Relaxed structures: MnFe5Ni4

In MnFe5Ni4, a fraction x of the Fe atoms was replaced by Co. Every composition used one cell of 10 atoms with 5 of these sites, and the atoms and the lattice relaxed.

MnFe5Ni4 (Pmmm), spin-polarized, relaxed in r2SCAN (doubtful):
{"group": "Pmmm", "cell": {"a": 2.559, "b": 3.559, "c": 12.707}, "sites": [["Fe", "1c", 0, 0, 0.5], ["Fe", "2q", 0, 0, 0.1063], ["Fe", "2q", 0, 0, 0.3049], ["Mn", "1f", 0.5, 0.5, 0], ["Ni", "2t", 0.5, 0.5, 0.2041], ["Ni", "2t", 0.5, 0.5, 0.4018]]}

MnFe5Ni4 (Pmmm), spin-polarized, relaxed in HSE06 (doubtful):
{"group": "Pmmm", "cell": {"a": 2.682, "b": 3.57, "c": 12.747}, "sites": [["Fe", "1c", 0, 0, 0.5], ["Fe", "2q", 0, 0, 0.109], ["Fe", "2q", 0, 0, 0.3011], ["Mn", "1f", 0.5, 0.5, 0], ["Ni", "2t", 0.5, 0.5, 0.2007], ["Ni", "2t", 0.5, 0.5, 0.4018]]}

MnFe3Co2Ni4 (Pmm2), spin-polarized, relaxed in HSE06 (doubtful):
{"group": "Pmm2", "cell": {"a": 2.683, "b": 3.424, "c": 13.279}, "sites": [["Co", "1a", 0, 0, 0.1086], ["Co", "1a", 0, 0, 0.5001], ["Fe", "1a", 0, 0, 0.3106], ["Fe", "1a", 0, 0, 0.6867], ["Fe", "1a", 0, 0, 0.8879], ["Mn", "1d", 0.5, 0.5, 0.0045], ["Ni", "1d", 0.5, 0.5, 0.2084], ["Ni", "1d", 0.5, 0.5, 0.4024], ["Ni", "1d", 0.5, 0.5, 0.5978], ["Ni", "1d", 0.5, 0.5, 0.793]]}

MnFe2Co3Ni4 (Pmm2), spin-polarized, relaxed in r2SCAN (doubtful):
{"group": "Pmm2", "cell": {"a": 2.51, "b": 3.536, "c": 12.677}, "sites": [["Co", "1a", 0, 0, 0.1103], ["Co", "1a", 0, 0, 0.3038], ["Co", "1a", 0, 0, 0.6944], ["Fe", "1a", 0, 0, 0.4997], ["Fe", "1a", 0, 0, 0.8891], ["Mn", "1d", 0.5, 0.5, 0.0044], ["Ni", "1d", 0.5, 0.5, 0.2066], ["Ni", "1d", 0.5, 0.5, 0.3999], ["Ni", "1d", 0.5, 0.5, 0.5991], ["Ni", "1d", 0.5, 0.5, 0.7926]]}

MnFeCo4Ni4 (Pmm2), spin-polarized, relaxed in r2SCAN (doubtful):
{"group": "Pmm2", "cell": {"a": 2.481, "b": 3.581, "c": 12.519}, "sites": [["Co", "1a", 0, 0, 0.1099], ["Co", "1a", 0, 0, 0.305], ["Co", "1a", 0, 0, 0.4995], ["Co", "1a", 0, 0, 0.6928], ["Fe", "1a", 0, 0, 0.8892], ["Mn", "1d", 0.5, 0.5, 0.0047], ["Ni", "1d", 0.5, 0.5, 0.2072], ["Ni", "1d", 0.5, 0.5, 0.4023], ["Ni", "1d", 0.5, 0.5, 0.5967], ["Ni", "1d", 0.5, 0.5, 0.7927]]}

MnFeCo4Ni4 (Pmm2), spin-polarized, relaxed in HSE06 (doubtful):
{"group": "Pmm2", "cell": {"a": 2.487, "b": 3.913, "c": 12.34}, "sites": [["Co", "1a", 0, 0, 0.1013], ["Co", "1a", 0, 0, 0.3015], ["Co", "1a", 0, 0, 0.497], ["Co", "1a", 0, 0, 0.6957], ["Fe", "1a", 0, 0, 0.8904], ["Mn", "1d", 0.5, 0.5, 0.006], ["Ni", "1d", 0.5, 0.5, 0.2043], ["Ni", "1d", 0.5, 0.5, 0.3976], ["Ni", "1d", 0.5, 0.5, 0.5996], ["Ni", "1d", 0.5, 0.5, 0.8065]]}

MnCo5Ni4 (Pmmm), spin-polarized, relaxed in r2SCAN (doubtful):
{"group": "Pmmm", "cell": {"a": 2.463, "b": 3.576, "c": 12.521}, "sites": [["Co", "1c", 0, 0, 0.5], ["Co", "2q", 0, 0, 0.1113], ["Co", "2q", 0, 0, 0.3056], ["Mn", "1f", 0.5, 0.5, 0], ["Ni", "2t", 0.5, 0.5, 0.2066], ["Ni", "2t", 0.5, 0.5, 0.4026]]}

MnCo5Ni4 (Pmmm), spin-polarized, relaxed in HSE06 (doubtful):
{"group": "Pmmm", "cell": {"a": 2.631, "b": 3.541, "c": 12.881}, "sites": [["Co", "1c", 0, 0, 0.5], ["Co", "2q", 0, 0, 0.1079], ["Co", "2q", 0, 0, 0.3056], ["Mn", "1f", 0.5, 0.5, 0], ["Ni", "2t", 0.5, 0.5, 0.2023], ["Ni", "2t", 0.5, 0.5, 0.4021]]}

MnCo5Ni4 (Pmmm), spin-polarized, relaxed in HISS (doubtful):
{"group": "Pmmm", "cell": {"a": 2.681, "b": 3.615, "c": 13.04}, "sites": [["Co", "1c", 0, 0, 0.5], ["Co", "2q", 0, 0, 0.108], ["Co", "2q", 0, 0, 0.3016], ["Mn", "1f", 0.5, 0.5, 0], ["Ni", "2t", 0.5, 0.5, 0.1983], ["Ni", "2t", 0.5, 0.5, 0.3984]]}
